Hg3Se2Te (P63mc)

Hg3Se2Te was derived from Cd3Se2Te (P3m1; itself made from CdSe by substitution) by rearranging the Se and Te atoms into a pattern of space group P63mc, then replacing Cd by Hg.

r2SCAN: meta-GGA DFT (VASP), gave the structure
PBEsol: plane-wave DFT (GPAW), relaxed for itself
PET-OMAD-S+D3(BJ): machine-learned potential, relaxed for itself

Computing times, on virtual CPUs of a shared server
Method | k-points | One run
r2SCAN (VASP) | 6×6×1 | not given
r2SCAN (GPAW) | 6×6×1 | 18 min on 8 CPUs
PBEsol (GPAW) | 6×6×1 | 2.8 min on 4 CPUs
mBJ (VASP) | 6×6×1 | not given
PET-OMAD-S+D3(BJ) | n/a | under 1 s on 1 CPU
One run is the wall time to compute the 12-atom cell from scratch, at fixed geometry with those k-points, plus any analysis of its bands, orbitals and charges, which differs between methods.

The crystal is hexagonal (P63mc). Its primitive cell in POSCAR format:
Hg3Se2Te
1.0
4.4691 0 0
-2.2345 3.8703 0
0 0 21.9701
Se Te Hg
4 2 6
Direct
0 0 0.2885
0.6667 0.3333 0.1281
0.6667 0.3333 0.7885
0 0 0.6281
0.6667 0.3333 0.4566
0 0 0.9566
0 0 0.1659
0.6667 0.3333 0.3269
0 0 0.5064
0.6667 0.3333 0.6659
0 0 0.8269
0.6667 0.3333 0.0064

At 0 K, PET-OMAD-S+D3(BJ) finds a vibration that is very soft or unstable.

Property | r2SCAN | PBEsol | PET-OMAD-S+D3(BJ)
Formation energy (eV/atom) | −0.205 | −0.193 | −0.087
Volume per atom (Å³) | 31.67 | 30.89 | 29.66

It has no band gap in r2SCAN. In GPAW, r2SCAN gives a formation energy of −0.246 eV/atom.